Relaxed structures: Ni2TlS2

In Ni2TlS2, every Ni atom was replaced by Mn, Co or Cu. Each began in the structure of Ni2TlS2, and the atoms and the lattice relaxed within its symmetry.

Ni2TlS2 (I4/mmm), relaxed in rev-vdW-DF2 (VASP):
{"group": "I4/mmm", "cell": {"a": 3.769, "c": 12.652}, "sites": [["Ni", "4d", 0, 0.5, 0.25], ["S", "4e", 0, 0, 0.346], ["Tl", "2a", 0, 0, 0]]}

Ni2TlS2 (I4/mmm), relaxed in LDA (SIESTA):
{"group": "I4/mmm", "cell": {"a": 3.686, "c": 12.365}, "sites": [["Ni", "4d", 0, 0.5, 0.25], ["S", "4e", 0, 0, 0.3485], ["Tl", "2a", 0, 0, 0]]}

Mn2TlS2 (I4/mmm), spin-polarized, relaxed in rev-vdW-DF2 (VASP):
{"group": "I4/mmm", "cell": {"a": 3.656, "c": 13.257}, "sites": [["Mn", "4d", 0, 0.5, 0.25], ["S", "4e", 0, 0, 0.3451], ["Tl", "2a", 0, 0, 0]]}

Mn2TlS2 (I4/mmm), spin-polarized, relaxed in LDA (SIESTA):
{"group": "I4/mmm", "cell": {"a": 3.607, "c": 12.905}, "sites": [["Mn", "4d", 0, 0.5, 0.25], ["S", "4e", 0, 0, 0.3455], ["Tl", "2a", 0, 0, 0]]}

Co2TlS2 (I4/mmm), spin-polarized, relaxed in PBEsol (Quantum ESPRESSO) (doubtful):
{"group": "I4/mmm", "cell": {"a": 3.653, "c": 12.645}, "sites": [["Co", "4d", 0, 0.5, 0.25], ["S", "4e", 0, 0, 0.3436], ["Tl", "2a", 0, 0, 0]]}

Co2TlS2 (I4/mmm), spin-polarized, relaxed in rev-vdW-DF2 (VASP):
{"group": "I4/mmm", "cell": {"a": 3.698, "c": 12.815}, "sites": [["Co", "4d", 0, 0.5, 0.25], ["S", "4e", 0, 0, 0.3433], ["Tl", "2a", 0, 0, 0]]}

Co2TlS2 (I4/mmm), spin-polarized, relaxed in LDA (SIESTA):
{"group": "I4/mmm", "cell": {"a": 3.622, "c": 12.586}, "sites": [["Co", "4d", 0, 0.5, 0.25], ["S", "4e", 0, 0, 0.3452], ["Tl", "2a", 0, 0, 0]]}

Cu2TlS2 (I4/mmm), relaxed in PBEsol (Quantum ESPRESSO):
{"group": "I4/mmm", "cell": {"a": 3.695, "c": 13.324}, "sites": [["Cu", "4d", 0, 0.5, 0.25], ["S", "4e", 0, 0, 0.3552], ["Tl", "2a", 0, 0, 0]]}

Cu2TlS2 (I4/mmm), relaxed in rev-vdW-DF2 (VASP):
{"group": "I4/mmm", "cell": {"a": 3.75, "c": 13.518}, "sites": [["Cu", "4d", 0, 0.5, 0.25], ["S", "4e", 0, 0, 0.3546], ["Tl", "2a", 0, 0, 0]]}

Cu2TlS2 (I4/mmm), relaxed in LDA (SIESTA):
{"group": "I4/mmm", "cell": {"a": 3.664, "c": 13.194}, "sites": [["Cu", "4d", 0, 0.5, 0.25], ["S", "4e", 0, 0, 0.3577], ["Tl", "2a", 0, 0, 0]]}
